Crystal record: Cr2AsBr2I (Pmm2)

Cr2AsBr2I was modelled from Cr2PBr2I (Pmm2; itself made from CrSBr by substitution) by replacing P by As.

We optimised the atoms and lattice with plane-wave rev-vdW-DF2 in VASP, keeping the symmetry.

Computing times, on virtual CPUs of a shared server
Method | k-points | One run
rev-vdW-DF2 (VASP) | 10×7×5 | 2.7 min on 8 CPUs
r2SCAN+rVV10 (VASP) | 10×7×5 | 6.4 min on 4 CPUs
One run is the wall time to compute the 6-atom cell from scratch, at fixed geometry with those k-points, plus any analysis of its bands, orbitals and charges, which differs between methods.

The density of states is a broadened average over interpolated bands, and can be 20% or more from the value at the Fermi level itself. rev-vdW-DF2 often misses the gap of magnetic compounds like this one. The formation energy's elemental references include the Br2 molecule and the I2 molecule. The spins were started parallel, and another order may lie lower.

Property | rev-vdW-DF2
Formation energy (eV/atom) | −0.417
Spin moment per atom (μB) | 1.00
Volume per atom (Å³) | 25.05
Density of states at E_F (states/eV per atom) | 0.33

It has no band gap in rev-vdW-DF2, and the states at the Fermi level are mainly Cr d.

At 0 K, local-orbital LDA in the program CP2K finds no imaginary vibration at the zone centre.

The crystal is orthorhombic (Pmm2). Its primitive cell in POSCAR format:
Cr2AsBr2I
1.0
3.7068 0 0
0 0 -5.4444
0 7.4468 0
As Cr Br I
1 2 2 1
Direct
0.5 0.5 0.9001
0.5 0 0.8562
0 0.5 0.1157
0 0 0.6356
0.5 0.5 0.3652
0 0 0.1273